Relaxed structures: ZrH4

The crystal structure of ZrH4 was changed from Cmcm to C2/c or Ama2. The composition was held, and the atoms and the lattice relaxed within each structure's symmetry.

ZrH4 (Cmcm), unstable to distortion according to a learned potential, relaxed in rev-vdW-DF2 (Quantum ESPRESSO):
{"group": "Cmcm", "cell": {"a": 3.224, "b": 10.557, "c": 5.874}, "sites": [["H", "4c", 0, 0.3402, 0.75], ["H", "4c", 0, 0.446, 0.25], ["H", "8f", 0, 0.1712, 0.5438], ["Zr", "4c", 0, 0.2724, 0.25]]}

ZrH4 (Cmcm), unstable to distortion according to a learned potential, relaxed in LDA (SIESTA):
{"group": "Cmcm", "cell": {"a": 3.184, "b": 10.191, "c": 5.746}, "sites": [["H", "4c", 0, 0.3436, 0.75], ["H", "4c", 0, 0.454, 0.25], ["H", "8f", 0, 0.1662, 0.5435], ["Zr", "4c", 0, 0.274, 0.25]]}

ZrH4 (C2/c), relaxed in rev-vdW-DF2 (Quantum ESPRESSO):
{"group": "C2/c", "cell": {"a": 15.166, "b": 8.11, "c": 16.748, "beta": 109.65}, "sites": [["H", "8f", 0.0114, 0.1933, 0.8433], ["H", "8f", 0.1052, 0.0704, 0.2725], ["Zr", "4e", 0, 0.0616, 0.75]]}

ZrH4 (C2/c), relaxed in LDA (SIESTA):
{"group": "C2/c", "cell": {"a": 15.091, "b": 8.084, "c": 16.662, "beta": 109.43}, "sites": [["H", "8f", 0.0114, 0.1929, 0.8433], ["H", "8f", 0.1051, 0.0705, 0.272], ["Zr", "4e", 0, 0.0613, 0.75]]}
